Relaxed structures: GaAs

In GaAs, one As atom in 16 was replaced by Si or Sn. All runs used one cell of 32 atoms, in which the atoms and the lattice relaxed.

Si substituting for As in GaAs (Pa-3), 1 in 16, relaxed in LDA (GPAW):
{"group": "R3", "cell": {"a": 9.753, "c": 23.674}, "sites": [["As", "3a", 0, 0, 0.0686], ["As", "3a", 0, 0, 0.4358], ["As", "3a", 0, 0, 0.9304], ["As", "9b", 0.0179, 0.2576, 0.6893], ["As", "9b", 0.021, 0.2595, 0.1901], ["As", "9b", 0.0906, 0.6819, 0.4773], ["As", "9b", 0.094, 0.685, 0.9769], ["Ga", "3a", 0, 0, 0.1713], ["Ga", "3a", 0, 0, 0.3316], ["Ga", "3a", 0, 0, 0.6668], ["Ga", "3a", 0, 0, 0.8273], ["Ga", "9b", 0.0451, 0.2728, 0.9429], ["Ga", "9b", 0.0471, 0.2752, 0.4435], ["Ga", "9b", 0.1055, 0.7117, 0.7232], ["Ga", "9b", 0.1092, 0.7071, 0.2246], ["Si", "3a", 0, 0, 0.5647]]}

Sn substituting for As in GaAs (Pa-3), 1 in 16, relaxed in LDA (GPAW):
{"group": "R3", "cell": {"a": 9.809, "c": 23.805}, "sites": [["As", "3a", 0, 0, 0.0641], ["As", "3a", 0, 0, 0.4318], ["As", "3a", 0, 0, 0.5715], ["As", "9b", 0.0141, 0.7583, 0.691], ["As", "9b", 0.0257, 0.7665, 0.1889], ["As", "9b", 0.0918, 0.4091, 0.477], ["As", "9b", 0.0966, 0.4076, 0.9767], ["Ga", "3a", 0, 0, 0.1677], ["Ga", "3a", 0, 0, 0.3297], ["Ga", "3a", 0, 0, 0.6743], ["Ga", "3a", 0, 0, 0.8248], ["Ga", "9b", 0.0405, 0.7599, 0.9421], ["Ga", "9b", 0.0473, 0.7747, 0.4442], ["Ga", "9b", 0.1023, 0.3948, 0.2246], ["Ga", "9b", 0.106, 0.3924, 0.7226], ["Sn", "3a", 0, 0, 0.9347]]}
